Relaxed structures: Cs2Tl3I5

In Cs2Tl3I5, a fraction x of the I atoms was replaced by Br. Every composition used one cell of 10 atoms with 5 of these sites, and the atoms and the lattice relaxed.

Cs2Tl3I5 (C2/m), relaxed in PBEsol (VASP):
{"group": "C2/m", "cell": {"a": 18.184, "b": 4.993, "c": 12.896, "beta": 126.18}, "sites": [["Cs", "4i", 0.166, 0, 0.7651], ["I", "2d", 0, 0.5, 0.5], ["I", "4i", 0.0922, 0.5, 0.9187], ["I", "4i", 0.2039, 0, 0.3029], ["Tl", "2a", 0, 0, 0], ["Tl", "4i", 0.1156, 0.5, 0.3708]]}

Cs2Tl3I5 (C2/m), relaxed in r2SCAN (VASP):
{"group": "C2/m", "cell": {"a": 18.63, "b": 5.067, "c": 13.237, "beta": 126.28}, "sites": [["Cs", "4i", 0.1669, 0, 0.7652], ["I", "2d", 0, 0.5, 0.5], ["I", "4i", 0.0927, 0.5, 0.918], ["I", "4i", 0.2031, 0, 0.3033], ["Tl", "2a", 0, 0, 0], ["Tl", "4i", 0.1146, 0.5, 0.3707]]}

Cs2Tl3I4Br (C2/m), relaxed in PBEsol (VASP):
{"group": "C2/m", "cell": {"a": 17.963, "b": 4.917, "c": 12.768, "beta": 126.17}, "sites": [["Br", "2d", 0, 0.5, 0.5], ["Cs", "4i", 0.1581, 0, 0.7506], ["I", "4i", 0.0978, 0.5, 0.9236], ["I", "4i", 0.203, 0, 0.3066], ["Tl", "2a", 0, 0, 0], ["Tl", "4i", 0.1095, 0.5, 0.3718]]}

Cs2Tl3I4Br (C2/m), relaxed in r2SCAN (VASP):
{"group": "C2/m", "cell": {"a": 18.369, "b": 4.992, "c": 13.082, "beta": 126.26}, "sites": [["Br", "2d", 0, 0.5, 0.5], ["Cs", "4i", 0.1584, 0, 0.7501], ["I", "4i", 0.0983, 0.5, 0.9229], ["I", "4i", 0.2027, 0, 0.3074], ["Tl", "2a", 0, 0, 0], ["Tl", "4i", 0.1086, 0.5, 0.3717]]}

Cs2Tl3I2Br3 (C2/m), relaxed in PBEsol (VASP):
{"group": "C2/m", "cell": {"a": 17.704, "b": 4.785, "c": 12.444, "beta": 126.22}, "sites": [["Br", "2d", 0, 0.5, 0.5], ["Br", "4i", 0.0963, 0.5, 0.9273], ["Cs", "4i", 0.1582, 0, 0.7685], ["I", "4i", 0.2096, 0, 0.3082], ["Tl", "2a", 0, 0, 0], ["Tl", "4i", 0.1052, 0.5, 0.3631]]}

Cs2Tl3I2Br3 (C2/m), relaxed in r2SCAN (VASP):
{"group": "C2/m", "cell": {"a": 18.101, "b": 4.846, "c": 12.727, "beta": 126.34}, "sites": [["Br", "2d", 0, 0.5, 0.5], ["Br", "4i", 0.0966, 0.5, 0.9266], ["Cs", "4i", 0.159, 0, 0.7689], ["I", "4i", 0.209, 0, 0.3084], ["Tl", "2a", 0, 0, 0], ["Tl", "4i", 0.1042, 0.5, 0.3634]]}

Cs2Tl3IBr4 (Cm), relaxed in PBEsol (VASP):
{"group": "Cm", "cell": {"a": 17.432, "b": 4.762, "c": 12.295, "beta": 126.13}, "sites": [["Br", "2a", 0.0991, 0.5, 0.9234], ["Br", "2a", 0.2896, 0.5, 0.6899], ["Br", "2a", 0.4083, 0, 0.0762], ["Br", "2a", 0.4961, 0, 0.5047], ["Cs", "2a", 0.1661, 0, 0.7651], ["Cs", "2a", 0.3418, 0.5, 0.2317], ["I", "2a", 0.2049, 0, 0.3031], ["Tl", "2a", 0.1085, 0.5, 0.3742], ["Tl", "2a", 0.3887, 0, 0.6414], ["Tl", "2a", 0.4969, 0.5, 0.9903]]}

Cs2Tl3IBr4 (Cm), relaxed in r2SCAN (VASP):
{"group": "Cm", "cell": {"a": 17.816, "b": 4.816, "c": 12.558, "beta": 126.24}, "sites": [["Br", "2a", 0.0995, 0.5, 0.9229], ["Br", "2a", 0.2897, 0.5, 0.6895], ["Br", "2a", 0.4081, 0, 0.0761], ["Br", "2a", 0.4962, 0, 0.5051], ["Cs", "2a", 0.1667, 0, 0.7652], ["Cs", "2a", 0.3413, 0.5, 0.2314], ["I", "2a", 0.2042, 0, 0.3035], ["Tl", "2a", 0.1078, 0.5, 0.3747], ["Tl", "2a", 0.3896, 0, 0.6417], ["Tl", "2a", 0.4968, 0.5, 0.9898]]}

Cs2Tl3Br5 (C2/m), relaxed in PBEsol (VASP):
{"group": "C2/m", "cell": {"a": 17.132, "b": 4.739, "c": 12.201, "beta": 125.99}, "sites": [["Br", "2d", 0, 0.5, 0.5], ["Br", "4i", 0.0936, 0.5, 0.9177], ["Br", "4i", 0.2046, 0, 0.3036], ["Cs", "4i", 0.1669, 0, 0.7649], ["Tl", "2a", 0, 0, 0], ["Tl", "4i", 0.1146, 0.5, 0.3698]]}
